Orthorhombic Al3BP3Sb from first principles

The starting structure is that of AlP (F-43m), with 1/4 of the P replaced by Sb and 1/4 of the Al replaced by B in one ordered arrangement.

How was it computed?
The geometry is from r2SCAN (our DFT code, 500 eV cutoff) under symmetry constraints. Single-point runs followed with G0W0@PBE (VASP).

Computing times, on virtual CPUs of a shared AMD EPYC server
Method | k-points | One run
r2SCAN (our DFT code) | 7×4×4 | 31 s on 1 CPU
rSCAN (VASP) | 7×4×4 | not given
TASK (VASP) | 7×4×4 | not given
HSE06 (our DFT code) | 4×3×3 | 40 s on 1 CPU
HSEsol+SOC (our DFT code) | 4×3×3 | 2.1 min on 2 CPUs
G0W0@PBE (VASP) | 4×2×2 | not given
evGW0@PBEsol (VASP) | 4×2×2 | not given
One run is the wall time to compute the 8-atom cell from scratch, at fixed geometry with those k-points, plus any analysis of its bands, orbitals and charges, which differs between methods.

The G0W0@PBE gap is rough, as its basis and k-mesh aren't fully converged. Spin-orbit coupling is left out of the properties listed below, though the crystal holds Sb. The formation energy's elemental references include orthorhombic P. For the thermal conductivity, force constants were fitted to randomly displaced supercells, with k-meshes of their own, for the phonons' Boltzmann equation with three-phonon, four-phonon and isotope scattering. The crystal is perfect, ordered and at its 0 K volume, and conduction and scattering by electrons are left out. With r2SCAN or PBEsol, half of about 90 measured crystals came within a fifth and nine in ten within a factor of 2, not counting the softest and most anharmonic, for which no value is given. A random alloy can conduct several times less than an ordered one, and tens of times less if its masses differ widely. A learned potential lacks long-range dipole forces, and is typically 10 to 25% from DFT.

Where are the atoms?
The crystal is orthorhombic (Amm2). Its primitive cell in fractional coordinates:
a, b, c = 3.83, 6.682, 6.682 Å; α, β, γ = 69.87°, 90°, 90°
B 0 0.4871 0.4871
Al 0 0.9973 0.9973
Al 0.5 0.0266 0.4888
Al 0.5 0.4888 0.0266
P 0.5 0.1203 0.1203
P 0 0.1625 0.6082
P 0 0.6082 0.1625
Sb 0.5 0.6091 0.6091

What is known of its stability?
At 0 K, r2SCAN finds no imaginary vibration at the zone centre.

What does the calculation predict?
Property | r2SCAN | G0W0@PBE
Band gap (eV) | 1.04 | 1.35
Formation energy (eV/atom) | −0.403 | n/a
Volume per atom (Å³) | 20.07 | n/a
Mean lattice thermal conductivity at 300 K (W/(m K)) | 52.2 | n/a

In r2SCAN the gap is indirect; the valence edge is mainly P p and Sb p. The self-consistent evGW0@PBEsol in the program VASP gives a band gap of 1.34 eV. PBEsol in our DFT code disagrees on the band gap, giving 0.61 eV. Local-orbital WC in the program SIESTA disagrees on the band gap, giving 0.64 eV.